Relaxed structures: MgMoO4

In MgMoO4, every Mg atom was replaced by Mn, Ni, Cu or Hg. Each began in the structure of MgMoO4, and the atoms and the lattice relaxed within its symmetry.

MgMoO4 (P2/c), relaxed in r2SCAN (VASP):
{"group": "P2/c", "cell": {"a": 4.683, "b": 5.693, "c": 4.888, "beta": 90.03}, "sites": [["Mg", "2e", 0, 0.1754, 0.75], ["Mo", "2f", 0.5, 0.3108, 0.25], ["O", "4g", 0.2431, 0.1212, 0.4027], ["O", "4g", 0.2831, 0.3926, 0.9397]]}

MgMoO4 (P2/c), relaxed in LDA (GPAW):
{"group": "P2/c", "cell": {"a": 4.63, "b": 5.613, "c": 4.818, "beta": 90.08}, "sites": [["Mg", "2e", 0, 0.1767, 0.75], ["Mo", "2f", 0.5, 0.3104, 0.25], ["O", "4g", 0.2435, 0.1207, 0.4013], ["O", "4g", 0.2836, 0.3941, 0.9398]]}

MgMoO4 (P2/c), relaxed in TPSS (VASP):
{"group": "P2/c", "cell": {"a": 4.726, "b": 5.72, "c": 4.922, "beta": 90.18}, "sites": [["Mg", "2e", 0, 0.1762, 0.75], ["Mo", "2f", 0.5, 0.313, 0.25], ["O", "4g", 0.2425, 0.1218, 0.0986], ["O", "4g", 0.2844, 0.3933, 0.5623]]}

MnMoO4 (P2/c), spin-polarized, not the ground state, relaxed in r2SCAN (VASP):
{"group": "P2/c", "cell": {"a": 4.757, "b": 5.731, "c": 4.955, "beta": 90.58}, "sites": [["Mn", "2e", 0, 0.1827, 0.75], ["Mo", "2f", 0.5, 0.3142, 0.25], ["O", "4g", 0.2448, 0.1226, 0.0995], ["O", "4g", 0.2847, 0.3945, 0.5572]]}

NiMoO4 (P2/c), spin-polarized, relaxed in r2SCAN (VASP):
{"group": "P2/c", "cell": {"a": 4.572, "b": 5.668, "c": 4.865, "beta": 90.84}, "sites": [["Mo", "2f", 0.5, 0.3139, 0.25], ["Ni", "2e", 0, 0.159, 0.75], ["O", "4g", 0.2406, 0.1206, 0.4075], ["O", "4g", 0.2777, 0.3909, 0.932]]}

CuMoO4 (P2/c), spin-polarized, unstable to distortion according to a learned potential, relaxed in PBEsol (VASP):
{"group": "P2/c", "cell": {"a": 4.575, "b": 5.687, "c": 4.853, "beta": 90.56}, "sites": [["Cu", "2e", 0, 0.1665, 0.75], ["Mo", "2f", 0.5, 0.3181, 0.25], ["O", "4g", 0.2379, 0.1247, 0.0888], ["O", "4g", 0.2791, 0.3923, 0.5665]]}

HgMoO4 (P2/c), unstable to distortion according to a learned potential, relaxed in PBEsol (VASP):
{"group": "P2/c", "cell": {"a": 5.177, "b": 5.91, "c": 5.071, "beta": 90.84}, "sites": [["Hg", "2e", 0, 0.2124, 0.75], ["Mo", "2f", 0.5, 0.3153, 0.25], ["O", "4g", 0.2641, 0.1289, 0.1176], ["O", "4g", 0.3051, 0.4065, 0.5473]]}

HgMoO4 (P2/c), unstable to distortion according to a learned potential, relaxed in LDA (GPAW):
{"group": "P2/c", "cell": {"a": 5.121, "b": 5.774, "c": 5.012, "beta": 90.78}, "sites": [["Hg", "2e", 0, 0.2149, 0.75], ["Mo", "2f", 0.5, 0.3113, 0.25], ["O", "4g", 0.2646, 0.1248, 0.1178], ["O", "4g", 0.3045, 0.4059, 0.5456]]}

HgMoO4 (P2/c), unstable to distortion according to a learned potential, relaxed in TPSS (VASP):
{"group": "P2/c", "cell": {"a": 5.243, "b": 5.995, "c": 5.116, "beta": 91.02}, "sites": [["Hg", "2e", 0, 0.2126, 0.75], ["Mo", "2f", 0.5, 0.3172, 0.25], ["O", "4g", 0.2651, 0.1317, 0.1181], ["O", "4g", 0.306, 0.4068, 0.5476]]}

MnMoO4 (P2/c), held on the lattice of MgMoO4, spin-polarized, relaxed in r2SCAN (VASP):
{"group": "P2/c", "cell": {"a": 4.682, "b": 5.694, "c": 4.888, "beta": 90.03}, "sites": [["Mn", "2e", 0, 0.1794, 0.75], ["Mo", "2f", 0.5, 0.3137, 0.25], ["O", "4g", 0.2439, 0.1195, 0.4024], ["O", "4g", 0.2803, 0.3962, 0.9396]]}

MnMoO4 (P2/c), held on the lattice of MgMoO4, spin-polarized, relaxed in PBEsol (VASP):
{"group": "P2/c", "cell": {"a": 4.689, "b": 5.682, "c": 4.883, "beta": 90.09}, "sites": [["Mn", "2e", 0, 0.1763, 0.75], ["Mo", "2f", 0.5, 0.3172, 0.25], ["O", "4g", 0.2404, 0.1215, 0.0961], ["O", "4g", 0.2805, 0.3931, 0.5657]]}
